Tetragonal Ti4ZnGa11 from first principles

The starting structure is a calculated one, made by putting other elements into a structure from the Materials Project or the Crystallography Open Database and relaxing it with the learned potential PET-OMat.

We optimised the atoms and lattice with plane-wave r2SCAN in our DFT code, keeping the symmetry. For comparison we relaxed it with PBEsol (our DFT code), the machine-learned potential SevenNet-l3i5 and the hybrid HSE06 (our DFT code).

Computing times, on virtual CPUs of a shared AMD EPYC server
Method | k-points | One run
r2SCAN (our DFT code) | 9×9×2 | 1.9 min on 1 CPU
r2SCAN (GPAW) | 9×9×2 | not given
PBEsol (our DFT code) | 9×9×2 | 77 s on 1 CPU
r2SCAN-L (VASP) | 9×9×2 | not given
r2SCAN+SOC (our DFT code) | 9×9×2 | 2.3 min on 12 CPUs
HSE06 (our DFT code) | 9×9×2 | 2.5 min on 8 CPUs
SevenNet-l3i5 | n/a | under 1 s on 1 CPU
One run is the wall time to compute the 16-atom cell from scratch, at fixed geometry with those k-points, plus any analysis of its bands, orbitals and charges, which differs between methods.

HSE06 tends to make a metal's bands too wide and its moments too large, so a GGA is often nearer to measurement. The density of states is a broadened average over interpolated bands, and can be 20% or more from the value at the Fermi level itself. The k-mesh alone can make changes of about 3% in the density of states, so its trend here is hardly resolved.

The crystal is tetragonal (P4mm). Its primitive cell in fractional coordinates:
a, b, c = 3.836, 3.836, 16.642 Å; α, β, γ = 90°, 90°, 90°
Ti 0 0 0.999
Ti 0 0 0.2346
Ti 0.5 0.5 0.4989
Ti 0.5 0.5 0.7334
Zn 0 0 0.4936
Ga 0 0 0.7372
Ga 0.5 0.5 0.2466
Ga 0.5 0.5 0.9936
Ga 0.5 0 0.1179
Ga 0 0.5 0.1179
Ga 0.5 0 0.3722
Ga 0 0.5 0.3722
Ga 0.5 0 0.6131
Ga 0 0.5 0.6131
Ga 0.5 0 0.8657
Ga 0 0.5 0.8657

Property | Method and value
Formation energy (eV/atom) | r2SCAN gives −0.389, PBEsol gives −0.420, SevenNet-l3i5 gives −0.370, HSE06 gives −0.395
Bulk modulus (GPa) | PBEsol gives 112, SevenNet-l3i5 gives 103, HSE06 gives 111
Density of states within 0.4 eV of E_F (states/eV per atom) | r2SCAN gives 0.29, PBEsol gives 0.31, HSE06 gives 0.23
Shear modulus (GPa) | PBEsol gives 74, SevenNet-l3i5 gives 25, HSE06 gives 75

At 0 K, PBEsol finds no imaginary vibration at the zone centre.